Relaxed structures from a DFT study of Ti on W's site in WS2 (P63/mmc)

They can include metastable forms and reference structures, such as a clean host or a free molecule. Learned potentials proposed many of the starting structures, and made any amorphous part.

A periodic cell (S36TiW17), relaxed in r2SCAN+rVV10:
54
Lattice="9.5115 0 0 4.7557 8.2372 0 0 0 12.4942" pbc="T T T"
S 1.602 0.909 1.583
S 4.763 0.916 1.564
S 7.92 0.914 1.579
S 3.167 3.662 1.568
S 6.35 3.666 1.571
S 9.514 3.681 1.582
S 4.762 6.415 1.572
S 7.937 6.415 1.565
S 11.098 6.417 1.564
W 3.175 1.817 3.117
W 6.328 1.82 3.116
Ti 9.501 1.822 3.117
W 4.748 4.571 3.116
W 7.93 4.591 3.116
W 11.086 4.588 3.116
W 6.355 7.316 3.116
W 9.509 7.321 3.117
W 12.666 7.317 3.117
S 1.6 0.91 4.652
S 4.763 0.917 4.671
S 7.921 0.914 4.654
S 3.169 3.663 4.664
S 6.349 3.667 4.661
S 9.513 3.681 4.65
S 4.763 6.414 4.659
S 7.935 6.414 4.668
S 11.099 6.416 4.67
S 3.169 1.827 7.813
S 6.341 1.827 7.813
S 9.511 1.828 7.812
S 4.755 4.574 7.814
S 7.926 4.573 7.813
S 11.096 4.573 7.812
S 6.341 7.321 7.813
S 9.511 7.32 7.813
S 12.681 7.321 7.812
W 1.59 0.92 9.371
W 4.761 0.921 9.371
W 7.932 0.921 9.371
W 3.175 3.665 9.371
W 6.347 3.665 9.371
W 9.517 3.665 9.37
W 4.761 6.412 9.371
W 7.931 6.412 9.371
W 11.102 6.412 9.37
S 3.168 1.831 10.93
S 6.34 1.83 10.929
S 9.51 1.831 10.929
S 4.753 4.577 10.928
S 7.926 4.576 10.928
S 11.093 4.577 10.929
S 6.339 7.324 10.929
S 9.51 7.323 10.928
S 12.68 7.324 10.929

A periodic cell (S36TiW17, atomic moments summing to 1.7 μB), relaxed in r2SCAN+rVV10:
54
Lattice="9.5115 0 0 4.7557 8.2372 0 0 0 12.4942" pbc="T T T"
S 1.597 0.906 1.568
S 4.753 0.917 1.558
S 7.921 0.912 1.577
S 3.179 3.667 1.565
S 6.352 3.663 1.568
S 9.509 3.68 1.568
S 4.761 6.422 1.569
S 7.943 6.415 1.556
S 11.091 6.406 1.556
W 3.171 1.833 3.118
W 6.313 1.823 3.12
Ti 9.512 1.831 3.118
W 4.758 4.579 3.118
W 7.933 4.597 3.119
W 11.096 4.576 3.118
W 6.368 7.315 3.116
W 9.513 7.323 3.118
W 12.655 7.302 3.115
S 1.597 0.906 4.666
S 4.752 0.916 4.678
S 7.921 0.913 4.657
S 3.178 3.669 4.671
S 6.352 3.663 4.668
S 9.508 3.679 4.668
S 4.761 6.422 4.665
S 7.942 6.417 4.679
S 11.093 6.407 4.679
S 3.17 1.829 7.812
S 6.34 1.828 7.812
S 9.51 1.829 7.811
S 4.755 4.574 7.812
S 7.926 4.574 7.812
S 11.095 4.574 7.811
S 6.34 7.321 7.812
S 9.51 7.321 7.813
S 12.682 7.322 7.811
W 1.59 0.92 9.37
W 4.761 0.921 9.371
W 7.932 0.92 9.37
W 3.175 3.665 9.37
W 6.346 3.665 9.37
W 9.516 3.665 9.37
W 4.761 6.412 9.37
W 7.93 6.411 9.37
W 11.102 6.411 9.369
S 3.167 1.83 10.928
S 6.341 1.83 10.928
S 9.509 1.83 10.928
S 4.754 4.576 10.927
S 7.925 4.575 10.927
S 11.095 4.576 10.927
S 6.34 7.322 10.928
S 9.51 7.321 10.926
S 12.68 7.322 10.927

A periodic cell (S36TiW17, charge +2), relaxed in r2SCAN+rVV10:
54
Lattice="9.5115 0 0 4.7557 8.2372 0 0 0 12.4942" pbc="T T T"
S 7.953 6.412 1.546
S 1.599 0.896 1.576
S 4.754 0.921 1.564
S 7.916 0.906 1.585
S 3.183 3.666 1.562
S 6.352 3.661 1.567
S 9.505 3.693 1.579
S 4.762 6.428 1.565
S 11.088 6.4 1.558
W 3.168 1.835 3.115
W 6.312 1.824 3.124
Ti 9.513 1.836 3.119
W 4.76 4.582 3.116
W 7.923 4.609 3.121
W 11.097 4.573 3.117
W 6.379 7.299 3.106
W 9.511 7.321 3.117
W 12.65 7.3 3.106
S 7.912 0.912 4.647
S 1.606 0.895 4.65
S 4.748 0.917 4.67
S 3.18 3.674 4.669
S 6.354 3.665 4.67
S 9.502 3.685 4.659
S 4.761 6.428 4.659
S 7.945 6.421 4.684
S 11.095 6.405 4.672
S 3.172 1.829 7.82
S 6.338 1.827 7.82
S 9.509 1.829 7.82
S 4.755 4.572 7.821
S 7.927 4.574 7.819
S 11.093 4.572 7.819
S 6.339 7.319 7.819
S 9.508 7.322 7.822
S 12.682 7.322 7.818
W 1.59 0.919 9.37
W 4.761 0.923 9.375
W 7.934 0.921 9.371
W 3.177 3.666 9.372
W 6.348 3.665 9.371
W 9.516 3.667 9.374
W 4.761 6.414 9.373
W 7.932 6.411 9.372
W 11.103 6.41 9.37
S 3.164 1.829 10.925
S 6.343 1.83 10.925
S 9.509 1.828 10.923
S 4.753 4.577 10.922
S 7.922 4.576 10.924
S 11.097 4.577 10.923
S 6.341 7.322 10.924
S 9.51 7.319 10.922
S 12.678 7.321 10.923

A periodic cell (S36TiW17, charge -2), relaxed in r2SCAN+rVV10:
54
Lattice="9.5115 0 0 4.7557 8.2372 0 0 0 12.4942" pbc="T T T"
S 1.61 0.907 1.584
S 4.779 0.908 1.567
S 7.943 0.908 1.583
S 3.187 3.653 1.585
S 6.366 3.656 1.586
S 9.533 3.659 1.584
S 4.779 6.403 1.586
S 7.951 6.404 1.582
S 11.116 6.405 1.57
W 3.199 1.81 3.136
W 6.341 1.815 3.136
Ti 9.524 1.815 3.138
W 4.77 4.565 3.136
W 7.946 4.575 3.136
W 11.109 4.58 3.136
W 6.367 7.308 3.136
W 9.53 7.315 3.135
W 12.686 7.301 3.136
S 1.611 0.907 4.688
S 4.779 0.906 4.704
S 7.942 0.906 4.689
S 3.186 3.653 4.687
S 6.366 3.656 4.686
S 9.533 3.66 4.689
S 4.779 6.403 4.686
S 7.952 6.404 4.689
S 11.116 6.405 4.701
S 3.168 1.83 7.806
S 6.34 1.83 7.806
S 9.51 1.831 7.806
S 4.754 4.577 7.806
S 7.925 4.576 7.807
S 11.094 4.576 7.807
S 6.339 7.323 7.806
S 9.51 7.322 7.808
S 12.681 7.323 7.806
W 1.589 0.92 9.368
W 4.76 0.921 9.368
W 7.931 0.92 9.368
W 3.174 3.665 9.368
W 6.345 3.665 9.368
W 9.516 3.665 9.369
W 4.76 6.411 9.368
W 7.929 6.411 9.368
W 11.102 6.411 9.368
S 3.169 1.829 10.93
S 6.341 1.829 10.93
S 9.51 1.829 10.931
S 4.755 4.575 10.929
S 7.925 4.575 10.929
S 11.095 4.575 10.93
S 6.34 7.322 10.929
S 9.511 7.321 10.928
S 12.681 7.322 10.93

A periodic cell (S36TiW17, charge -1, atomic moments summing to 0.9 μB), relaxed in r2SCAN+rVV10:
54
Lattice="9.5115 0 0 4.7557 8.2372 0 0 0 12.4942" pbc="T T T"
S 1.599 0.912 1.575
S 4.762 0.917 1.558
S 7.921 0.915 1.573
S 3.168 3.663 1.568
S 6.349 3.667 1.57
S 9.514 3.679 1.576
S 4.762 6.415 1.571
S 7.935 6.415 1.565
S 11.098 6.416 1.559
W 3.178 1.818 3.118
W 6.327 1.823 3.118
Ti 9.503 1.823 3.118
W 4.75 4.572 3.118
W 7.929 4.59 3.118
W 11.088 4.59 3.118
W 6.353 7.316 3.118
W 9.511 7.322 3.118
W 12.668 7.314 3.118
S 1.599 0.911 4.66
S 4.762 0.916 4.678
S 7.921 0.914 4.662
S 3.169 3.663 4.668
S 6.349 3.666 4.665
S 9.514 3.678 4.66
S 4.762 6.414 4.665
S 7.935 6.414 4.671
S 11.099 6.415 4.676
S 3.169 1.829 7.81
S 6.341 1.829 7.81
S 9.511 1.83 7.809
S 4.755 4.575 7.81
S 7.926 4.575 7.81
S 11.095 4.575 7.809
S 6.34 7.322 7.81
S 9.511 7.321 7.811
S 12.681 7.322 7.809
W 1.59 0.92 9.37
W 4.761 0.921 9.37
W 7.932 0.92 9.37
W 3.175 3.665 9.37
W 6.346 3.665 9.37
W 9.516 3.665 9.369
W 4.76 6.412 9.369
W 7.931 6.411 9.37
W 11.102 6.411 9.369
S 3.169 1.83 10.93
S 6.34 1.829 10.93
S 9.51 1.83 10.93
S 4.754 4.576 10.929
S 7.926 4.575 10.929
S 11.095 4.576 10.929
S 6.34 7.322 10.929
S 9.511 7.322 10.928
S 12.681 7.322 10.929

A periodic cell (S36TiW17, charge +1, atomic moments summing to 0.8 μB), relaxed in r2SCAN+rVV10:
54
Lattice="9.5115 0 0 4.7557 8.2372 0 0 0 12.4942" pbc="T T T"
S 1.599 0.903 1.576
S 4.756 0.918 1.565
S 7.92 0.91 1.582
S 3.177 3.665 1.567
S 6.353 3.662 1.571
S 9.509 3.684 1.578
S 4.763 6.421 1.57
S 7.945 6.415 1.556
S 11.092 6.407 1.561
W 3.169 1.829 3.118
W 6.317 1.822 3.121
Ti 9.509 1.827 3.118
W 4.755 4.577 3.117
W 7.93 4.601 3.12
W 11.092 4.578 3.117
W 6.368 7.311 3.114
W 9.511 7.322 3.118
W 12.657 7.305 3.113
S 1.6 0.904 4.657
S 4.753 0.917 4.672
S 7.918 0.913 4.652
S 3.175 3.67 4.668
S 6.353 3.665 4.666
S 9.508 3.684 4.659
S 4.761 6.422 4.661
S 7.941 6.42 4.679
S 11.095 6.41 4.673
S 3.171 1.827 7.815
S 6.34 1.827 7.815
S 9.51 1.828 7.814
S 4.755 4.573 7.816
S 7.927 4.573 7.814
S 11.095 4.572 7.813
S 6.34 7.319 7.815
S 9.51 7.32 7.816
S 12.682 7.321 7.814
W 1.59 0.92 9.37
W 4.761 0.921 9.372
W 7.933 0.921 9.37
W 3.175 3.666 9.37
W 6.347 3.665 9.37
W 9.517 3.666 9.37
W 4.761 6.413 9.37
W 7.931 6.412 9.37
W 11.103 6.411 9.368
S 3.166 1.831 10.927
S 6.341 1.831 10.926
S 9.509 1.831 10.925
S 4.753 4.577 10.924
S 7.924 4.576 10.925
S 11.094 4.577 10.925
S 6.339 7.324 10.925
S 9.51 7.321 10.924
S 12.678 7.323 10.925

A periodic cell (S76TiW37), relaxed in r2SCAN+rVV10:
114
Lattice="-11.0967 -8.2372 0 -12.6819 5.4914 0 -6.341 0 -12.4942" pbc="T T T"
S -15.827 -7.335 -10.912
S -23.764 -4.58 -10.936
S -20.597 -4.579 -10.927
S -14.277 -4.582 -10.928
S -17.437 -4.545 -10.913
S -25.339 -1.84 -10.935
S -22.181 -1.83 -10.936
S -19.023 -1.802 -10.936
S -15.852 -1.805 -10.936
S -12.693 -1.837 -10.935
S -9.532 -1.843 -10.935
S -23.785 0.91 -10.935
S -20.611 0.927 -10.936
S -17.438 0.932 -10.937
S -14.266 0.917 -10.939
S -11.115 0.906 -10.935
S -7.95 0.902 -10.913
S -19.023 3.673 -10.928
S -15.831 3.651 -10.936
Ti -17.44 -6.407 -9.375
W -14.239 -6.423 -9.376
W -25.347 -3.668 -9.376
W -22.179 -3.664 -9.376
W -12.694 -3.67 -9.376
W -19.021 -3.627 -9.375
W -15.854 -3.628 -9.375
W -23.766 -0.919 -9.376
W -20.607 -0.901 -9.376
W -17.438 -0.895 -9.375
W -14.267 -0.907 -9.375
W -11.111 -0.923 -9.375
W -7.952 -0.93 -9.375
W -22.203 1.825 -9.376
W -19.024 1.844 -9.376
W -15.846 1.829 -9.375
W -12.687 1.829 -9.375
W -9.535 1.817 -9.375
W -17.41 4.562 -9.375
S -15.827 -7.335 -7.839
S -20.597 -4.578 -7.823
S -14.277 -4.582 -7.823
S -11.103 -4.582 -7.816
S -17.438 -4.545 -7.838
S -25.338 -1.84 -7.816
S -22.181 -1.829 -7.815
S -19.023 -1.802 -7.815
S -15.852 -1.805 -7.815
S -12.693 -1.838 -7.816
S -9.532 -1.843 -7.816
S -20.611 0.928 -7.815
S -17.438 0.932 -7.814
S -14.266 0.917 -7.811
S -11.115 0.905 -7.816
S -7.95 0.902 -7.837
S -19.023 3.673 -7.823
S -15.83 3.651 -7.815
S -12.667 3.657 -7.815
S -17.437 -6.406 -4.687
S -14.267 -6.407 -4.686
S -11.096 -6.406 -4.685
S -22.193 -3.66 -4.685
S -19.022 -3.66 -4.687
S -15.852 -3.661 -4.687
S -12.682 -3.661 -4.685
S -9.511 -3.661 -4.685
S -20.608 -0.915 -4.685
S -17.438 -0.915 -4.686
S -14.267 -0.915 -4.686
S -11.096 -0.915 -4.686
S -7.926 -0.914 -4.687
S -4.755 -0.914 -4.687
S -19.023 1.831 -4.685
S -15.852 1.831 -4.685
S -12.681 1.831 -4.685
S -9.51 1.83 -4.687
S -14.267 4.577 -4.685
W -12.681 -7.321 -3.125
W -20.607 -4.576 -3.127
W -17.437 -4.576 -3.126
W -14.266 -4.576 -3.125
W -11.096 -4.576 -3.124
W -7.926 -4.576 -3.124
W -22.193 -1.83 -3.124
W -19.023 -1.83 -3.125
W -15.852 -1.83 -3.126
W -12.681 -1.83 -3.125
W -9.511 -1.83 -3.125
W -6.34 -1.829 -3.126
W -17.437 0.916 -3.125
W -14.267 0.916 -3.125
W -11.095 0.916 -3.126
W -7.925 0.916 -3.127
W -4.755 0.916 -3.126
W -15.852 3.662 -3.125
W -12.681 3.662 -3.125
S -14.266 -6.407 -1.564
S -11.096 -6.406 -1.564
S -22.192 -3.66 -1.564
S -19.023 -3.661 -1.565
S -15.852 -3.661 -1.566
S -12.681 -3.661 -1.564
S -9.512 -3.66 -1.563
S -6.341 -3.661 -1.565
S -20.608 -0.916 -1.563
S -17.438 -0.915 -1.565
S -14.267 -0.915 -1.565
S -11.096 -0.915 -1.565
S -7.926 -0.915 -1.566
S -4.755 -0.914 -1.565
S -15.852 1.831 -1.565
S -12.681 1.831 -1.565
S -9.511 1.831 -1.566
S -6.34 1.831 -1.566
S -14.267 4.577 -1.564

A periodic cell (S76TiW37, charge -2), relaxed in r2SCAN+rVV10:
114
Lattice="-11.0967 -8.2372 0 -12.6819 5.4914 0 -6.341 0 -12.4942" pbc="T T T"
S -15.83 -7.334 -10.919
S -23.755 -4.588 -10.923
S -20.586 -4.587 -10.92
S -17.424 -4.573 -10.919
S -14.258 -4.588 -10.92
S -25.34 -1.844 -10.925
S -22.171 -1.839 -10.922
S -19.007 -1.828 -10.925
S -15.839 -1.83 -10.926
S -12.673 -1.842 -10.923
S -9.505 -1.842 -10.926
S -23.768 0.903 -10.922
S -20.595 0.915 -10.922
S -17.422 0.916 -10.922
S -14.251 0.908 -10.925
S -11.086 0.901 -10.926
S -7.919 0.902 -10.92
S -19.008 3.661 -10.92
S -15.828 3.652 -10.926
Ti -17.425 -6.415 -9.363
W -14.237 -6.419 -9.362
W -25.338 -3.673 -9.362
W -22.17 -3.67 -9.362
W -19.011 -3.652 -9.362
W -15.834 -3.653 -9.363
W -12.671 -3.672 -9.362
W -23.757 -0.929 -9.362
W -20.589 -0.912 -9.362
W -17.42 -0.913 -9.362
W -14.255 -0.918 -9.362
W -11.089 -0.927 -9.362
W -7.924 -0.933 -9.362
W -22.187 1.823 -9.362
W -19.007 1.831 -9.362
W -15.829 1.826 -9.362
W -12.665 1.817 -9.362
W -9.509 1.818 -9.362
W -17.409 4.559 -9.363
S -15.829 -7.334 -7.807
S -20.586 -4.587 -7.804
S -17.423 -4.573 -7.805
S -14.258 -4.588 -7.805
S -11.086 -4.588 -7.802
S -25.34 -1.844 -7.799
S -22.171 -1.839 -7.802
S -19.006 -1.827 -7.799
S -15.839 -1.83 -7.799
S -12.673 -1.842 -7.802
S -9.505 -1.842 -7.799
S -20.595 0.915 -7.802
S -17.421 0.916 -7.803
S -14.251 0.908 -7.8
S -11.086 0.902 -7.798
S -7.919 0.902 -7.805
S -12.658 3.65 -7.802
S -19.008 3.661 -7.805
S -15.828 3.652 -7.799
S -17.437 -6.406 -4.688
S -14.266 -6.406 -4.686
S -11.096 -6.406 -4.683
S -22.193 -3.66 -4.684
S -19.023 -3.661 -4.686
S -15.852 -3.662 -4.686
S -12.681 -3.661 -4.684
S -9.511 -3.661 -4.683
S -20.608 -0.915 -4.683
S -17.438 -0.915 -4.684
S -14.266 -0.915 -4.684
S -11.096 -0.915 -4.684
S -7.925 -0.915 -4.686
S -4.755 -0.914 -4.686
S -19.023 1.831 -4.684
S -15.852 1.832 -4.684
S -12.681 1.832 -4.684
S -9.51 1.832 -4.686
S -14.266 4.578 -4.684
W -12.682 -7.321 -3.12
W -20.609 -4.576 -3.122
W -17.438 -4.576 -3.124
W -14.267 -4.577 -3.122
W -11.097 -4.576 -3.119
W -7.926 -4.577 -3.121
W -22.194 -1.83 -3.119
W -19.024 -1.831 -3.121
W -15.853 -1.832 -3.122
W -12.681 -1.831 -3.121
W -9.51 -1.831 -3.122
W -6.34 -1.83 -3.122
W -17.438 0.915 -3.121
W -14.267 0.915 -3.121
W -11.096 0.915 -3.123
W -7.925 0.915 -3.124
W -4.755 0.916 -3.123
W -15.852 3.662 -3.121
W -12.682 3.662 -3.121
S -14.266 -6.406 -1.557
S -11.096 -6.406 -1.555
S -22.193 -3.66 -1.557
S -19.022 -3.661 -1.559
S -15.852 -3.661 -1.559
S -12.681 -3.661 -1.557
S -9.51 -3.661 -1.557
S -6.34 -3.66 -1.559
S -20.608 -0.915 -1.557
S -17.437 -0.915 -1.559
S -14.267 -0.915 -1.559
S -11.095 -0.915 -1.559
S -7.925 -0.914 -1.56
S -4.754 -0.913 -1.559
S -15.851 1.832 -1.559
S -12.68 1.831 -1.559
S -9.51 1.831 -1.56
S -6.34 1.831 -1.561
S -14.266 4.578 -1.557

A periodic cell (S76TiW37, charge -1, atomic moments summing to 0.9 μB), relaxed in r2SCAN+rVV10:
114
Lattice="-11.0967 -8.2372 0 -12.6819 5.4914 0 -6.341 0 -12.4942" pbc="T T T"
S -15.831 -7.332 -10.918
S -23.766 -4.579 -10.933
S -20.598 -4.578 -10.927
S -14.275 -4.58 -10.927
S -17.437 -4.55 -10.918
S -25.344 -1.838 -10.935
S -22.183 -1.83 -10.933
S -19.022 -1.808 -10.935
S -15.852 -1.81 -10.934
S -12.69 -1.835 -10.933
S -9.527 -1.839 -10.934
S -23.783 0.911 -10.933
S -20.61 0.926 -10.933
S -17.437 0.929 -10.934
S -14.266 0.918 -10.936
S -11.11 0.908 -10.934
S -7.946 0.905 -10.918
S -19.023 3.672 -10.927
S -15.835 3.655 -10.935
Ti -17.439 -6.406 -9.373
W -14.243 -6.418 -9.373
W -25.35 -3.666 -9.373
W -22.182 -3.662 -9.373
W -12.69 -3.667 -9.373
W -19.023 -3.633 -9.373
W -15.851 -3.633 -9.373
W -23.769 -0.919 -9.373
W -20.606 -0.903 -9.373
W -17.438 -0.898 -9.373
W -14.268 -0.907 -9.373
W -11.108 -0.921 -9.373
W -7.946 -0.927 -9.373
W -22.202 1.828 -9.373
W -19.024 1.842 -9.373
W -15.845 1.831 -9.373
W -12.685 1.828 -9.373
W -9.532 1.821 -9.373
W -17.415 4.565 -9.373
S -15.831 -7.332 -7.828
S -20.598 -4.578 -7.819
S -14.275 -4.58 -7.819
S -11.101 -4.581 -7.813
S -17.437 -4.55 -7.828
S -25.344 -1.838 -7.812
S -22.183 -1.829 -7.813
S -19.022 -1.808 -7.811
S -15.852 -1.81 -7.811
S -12.69 -1.835 -7.813
S -9.527 -1.839 -7.812
S -20.61 0.926 -7.813
S -17.437 0.929 -7.812
S -14.266 0.918 -7.809
S -11.11 0.908 -7.811
S -7.945 0.905 -7.827
S -19.022 3.672 -7.819
S -15.835 3.655 -7.811
S -12.67 3.658 -7.812
S -17.437 -6.406 -4.688
S -14.266 -6.406 -4.686
S -11.096 -6.406 -4.684
S -22.193 -3.66 -4.685
S -19.022 -3.661 -4.687
S -15.852 -3.661 -4.687
S -12.681 -3.661 -4.685
S -9.511 -3.661 -4.685
S -20.608 -0.915 -4.685
S -17.438 -0.915 -4.686
S -14.266 -0.915 -4.685
S -11.096 -0.915 -4.686
S -7.926 -0.915 -4.687
S -4.755 -0.914 -4.687
S -19.023 1.831 -4.685
S -15.852 1.831 -4.685
S -12.681 1.831 -4.685
S -9.511 1.831 -4.687
S -14.267 4.577 -4.685
W -12.681 -7.321 -3.123
W -20.607 -4.576 -3.125
W -17.437 -4.576 -3.126
W -14.266 -4.576 -3.124
W -11.096 -4.576 -3.123
W -7.926 -4.576 -3.123
W -22.193 -1.83 -3.123
W -19.023 -1.83 -3.125
W -15.852 -1.83 -3.125
W -12.681 -1.83 -3.124
W -9.51 -1.83 -3.124
W -6.34 -1.829 -3.125
W -17.437 0.916 -3.125
W -14.267 0.916 -3.124
W -11.096 0.916 -3.125
W -7.925 0.916 -3.126
W -4.755 0.916 -3.126
W -15.852 3.662 -3.124
W -12.681 3.662 -3.124
S -14.267 -6.406 -1.563
S -11.096 -6.406 -1.561
S -22.192 -3.66 -1.562
S -19.022 -3.661 -1.564
S -15.852 -3.661 -1.564
S -12.681 -3.661 -1.562
S -9.511 -3.661 -1.562
S -6.341 -3.66 -1.563
S -20.608 -0.915 -1.562
S -17.437 -0.915 -1.564
S -14.267 -0.915 -1.564
S -11.096 -0.915 -1.563
S -7.925 -0.914 -1.564
S -4.755 -0.914 -1.564
S -15.852 1.831 -1.564
S -12.681 1.831 -1.563
S -9.51 1.831 -1.564
S -6.34 1.831 -1.565
S -14.267 4.577 -1.562

A periodic cell (S36TiW17, charge +1, net moment 1 μB), relaxed in HSE06:
54
Lattice="9.5115 0 0 4.7557 8.2372 0 0 0 12.4942" pbc="T T T"
S 1.598 0.902 1.586
S 4.755 0.917 1.575
S 7.919 0.909 1.592
S 3.176 3.664 1.577
S 6.351 3.661 1.581
S 9.507 3.683 1.588
S 4.762 6.42 1.58
S 7.943 6.414 1.566
S 11.091 6.406 1.571
W 3.169 1.829 3.118
W 6.318 1.822 3.121
Ti 9.509 1.827 3.118
W 4.756 4.577 3.117
W 7.93 4.601 3.12
W 11.092 4.578 3.117
W 6.368 7.311 3.114
W 9.511 7.322 3.118
W 12.657 7.305 3.113
S 1.599 0.903 4.647
S 7.917 0.912 4.642
S 9.506 3.683 4.649
S 4.752 0.916 4.662
S 3.174 3.669 4.658
S 6.352 3.664 4.656
S 4.76 6.421 4.651
S 7.94 6.419 4.669
S 11.094 6.409 4.663
S 3.172 1.828 7.825
S 6.341 1.827 7.825
S 9.512 1.829 7.824
S 4.756 4.574 7.826
S 7.928 4.574 7.824
S 11.096 4.573 7.823
S 6.342 7.32 7.825
S 9.511 7.321 7.826
S 12.683 7.322 7.824
W 1.59 0.92 9.37
W 4.761 0.921 9.372
W 7.932 0.921 9.37
W 3.175 3.666 9.37
W 6.347 3.665 9.37
W 9.517 3.666 9.37
W 4.761 6.413 9.37
W 7.931 6.412 9.37
W 11.103 6.411 9.368
S 3.167 1.832 10.916
S 6.342 1.832 10.916
S 9.51 1.832 10.915
S 4.754 4.578 10.914
S 7.925 4.577 10.915
S 11.096 4.579 10.915
S 6.34 7.325 10.915
S 9.511 7.322 10.914
S 12.679 7.324 10.915

A periodic cell (S36TiW17, charge -1, net moment 1 μB), relaxed in HSE06:
54
Lattice="9.5115 0 0 4.7557 8.2372 0 0 0 12.4942" pbc="T T T"
S 1.598 0.911 1.585
S 4.761 0.916 1.568
S 7.92 0.914 1.583
S 3.167 3.662 1.578
S 6.348 3.666 1.58
S 9.512 3.678 1.586
S 4.761 6.414 1.581
S 7.934 6.414 1.575
S 11.096 6.415 1.569
W 3.179 1.818 3.118
W 6.327 1.823 3.118
Ti 9.503 1.823 3.118
W 4.75 4.572 3.118
W 7.929 4.59 3.118
W 11.088 4.59 3.118
W 6.353 7.316 3.118
W 9.511 7.322 3.118
W 12.668 7.314 3.118
S 9.513 3.677 4.65
S 1.598 0.91 4.65
S 4.761 0.915 4.668
S 7.92 0.913 4.652
S 3.167 3.662 4.657
S 6.348 3.665 4.655
S 4.761 6.413 4.655
S 7.934 6.413 4.661
S 11.097 6.415 4.667
S 3.171 1.83 7.82
S 6.342 1.83 7.82
S 9.512 1.831 7.819
S 4.756 4.576 7.82
S 7.927 4.576 7.82
S 11.096 4.576 7.819
S 6.341 7.322 7.82
S 9.512 7.322 7.821
S 12.682 7.323 7.819
W 1.589 0.92 9.37
W 4.76 0.92 9.37
W 7.932 0.92 9.37
W 3.175 3.665 9.37
W 6.346 3.665 9.37
W 9.516 3.665 9.369
W 4.76 6.412 9.369
W 7.93 6.411 9.37
W 11.102 6.411 9.369
S 3.17 1.831 10.92
S 6.342 1.831 10.919
S 9.512 1.831 10.92
S 4.755 4.577 10.919
S 7.927 4.576 10.919
S 11.096 4.577 10.919
S 6.341 7.323 10.919
S 9.512 7.323 10.918
S 12.682 7.324 10.919

A periodic cell (S36TiW17, charge -2), relaxed in HSE06:
54
Lattice="9.5115 0 0 4.7557 8.2372 0 0 0 12.4942" pbc="T T T"
S 1.609 0.906 1.594
S 4.778 0.906 1.577
S 7.942 0.907 1.594
S 3.186 3.652 1.595
S 6.364 3.655 1.596
S 9.532 3.658 1.594
S 4.778 6.402 1.596
S 7.95 6.402 1.592
S 11.114 6.404 1.58
W 3.199 1.81 3.136
W 6.341 1.815 3.136
Ti 9.524 1.815 3.138
W 4.77 4.565 3.136
W 7.947 4.575 3.136
W 11.11 4.58 3.136
W 6.367 7.308 3.136
W 9.531 7.315 3.135
W 12.686 7.301 3.136
S 1.61 0.906 4.678
S 4.778 0.905 4.694
S 7.94 0.905 4.679
S 3.185 3.652 4.677
S 6.364 3.655 4.676
S 9.532 3.659 4.679
S 4.777 6.402 4.676
S 7.951 6.403 4.679
S 11.115 6.404 4.691
S 3.17 1.831 7.816
S 6.342 1.831 7.816
S 9.511 1.832 7.816
S 4.755 4.577 7.817
S 7.926 4.577 7.817
S 11.096 4.577 7.817
S 6.34 7.324 7.816
S 9.511 7.323 7.818
S 12.682 7.324 7.816
W 1.589 0.92 9.368
W 4.76 0.921 9.368
W 7.931 0.92 9.368
W 3.174 3.665 9.368
W 6.345 3.665 9.368
W 9.516 3.665 9.369
W 4.76 6.411 9.368
W 7.929 6.411 9.368
W 11.102 6.411 9.368
S 3.17 1.83 10.919
S 6.342 1.83 10.919
S 9.512 1.831 10.921
S 4.756 4.576 10.919
S 7.926 4.576 10.919
S 11.097 4.576 10.919
S 6.341 7.323 10.919
S 9.512 7.322 10.918
S 12.682 7.323 10.92

A periodic cell (S36TiW17, charge +2), relaxed in HSE06:
54
Lattice="9.5115 0 0 4.7557 8.2372 0 0 0 12.4942" pbc="T T T"
S 1.6 0.892 1.59
S 4.749 0.918 1.571
S 7.914 0.903 1.602
S 3.182 3.666 1.572
S 6.355 3.658 1.579
S 9.503 3.695 1.592
S 4.761 6.428 1.576
S 7.954 6.414 1.55
S 11.084 6.397 1.566
W 3.172 1.839 3.116
W 6.302 1.821 3.124
Ti 9.519 1.839 3.119
W 4.762 4.582 3.117
W 7.921 4.62 3.122
W 11.102 4.575 3.118
W 6.387 7.291 3.108
W 9.51 7.322 3.117
W 12.643 7.29 3.107
S 1.606 0.892 4.639
S 7.909 0.909 4.631
S 9.5 3.69 4.647
S 4.759 6.43 4.649
S 4.744 0.916 4.664
S 3.179 3.673 4.662
S 6.355 3.662 4.66
S 7.947 6.423 4.682
S 11.089 6.403 4.666
S 3.173 1.83 7.83
S 6.339 1.828 7.83
S 9.51 1.829 7.829
S 4.756 4.573 7.83
S 7.928 4.575 7.829
S 11.094 4.572 7.828
S 6.34 7.319 7.828
S 9.51 7.322 7.83
S 12.683 7.322 7.828
W 1.591 0.919 9.369
W 4.761 0.922 9.374
W 7.933 0.921 9.37
W 3.177 3.667 9.371
W 6.347 3.665 9.37
W 9.516 3.667 9.372
W 4.761 6.413 9.371
W 7.932 6.412 9.371
W 11.103 6.411 9.368
S 3.165 1.83 10.914
S 6.343 1.831 10.914
S 9.51 1.83 10.912
S 4.754 4.578 10.912
S 7.923 4.577 10.912
S 11.098 4.578 10.912
S 6.341 7.323 10.912
S 9.511 7.32 10.911
S 12.679 7.322 10.911
